SnPbCdO2Cl2 (Cm)

SnPbCdO2Cl2 was derived from Sn2ZnO2Cl2 (C2/m) by replacing Zn by Cd, then replacing 50% of the Sn by Pb in an ordered pattern.

How was it computed?
Our DFT code relaxed the cell in r2SCAN+rVV10, with our DFT code's soft PAW datasets, plane waves to 500 eV, Gaussian smearing of 0.02 eV. That geometry also served for the hybrid HSE06 (our DFT code). A copy was also relaxed with rVV10 (our DFT code).

Computing times, on virtual CPUs of a shared AMD EPYC server
Method | k-points | One run
r2SCAN+rVV10 (our DFT code) | 7×7×7 | 1.9 min on 1 CPU
rVV10 (our DFT code) | 7×7×7 | 82 s on 1 CPU
mBJ (VASP) | 7×7×7 | not given
HSE06 (our DFT code) | 4×4×4 | 87 s on 1 CPU
DD-RSH-CAM (our DFT code) | 4×4×4 | 2.6 min on 1 CPU
One run is the wall time to compute the 7-atom cell from scratch, at fixed geometry with those k-points, plus any analysis of its bands, orbitals and charges, which differs between methods. One run of DD-RSH-CAM (our DFT code) leaves out the run for its permittivity.

Spin-orbit coupling is left out of the properties listed below, though the crystal holds Pb.

Where are the atoms?
Monoclinic, Cm (No. 8), with a = 12.378 Å, b = 3.718 Å, c = 7.858 Å, β = 125.9°
O 2a (0.8008, 0, 0.930), 2a (0.1990, 0, 0.064)
Cl 2a (0.5729, 0, 0.286), 2a (0.4146, 0, 0.694)
Cd 2a (0.9983, 0, 0.991)
Pb 2a (0.8299, 0, 0.254)
Sn 2a (0.1846, 0, 0.780)

What does the calculation predict?
Property | r2SCAN+rVV10 | HSE06 | rVV10
Band gap (eV) | 2.38 | 2.90 | 1.98
Formation energy (eV/atom) | −1.422 | n/a | −1.375
Volume per atom (Å³) | 20.92 | n/a | 21.69
Bulk modulus (GPa) | n/a | n/a | 36

In r2SCAN+rVV10 the gap is indirect; the valence edge is mainly O p and Sn s; the conduction edge is mainly Pb p and Sn p. BEEF-vdW in the program VASP disagrees on the volume per atom, giving 23.70 Å³.

What is known of its stability?
At 0 K, r2SCAN+rVV10 finds no imaginary vibration at the zone centre. Its r2SCAN+rVV10 energy of mixing from Sn2CdO2Cl2 and Pb2CdO2Cl2 in the C2/m structure is −6 meV/atom.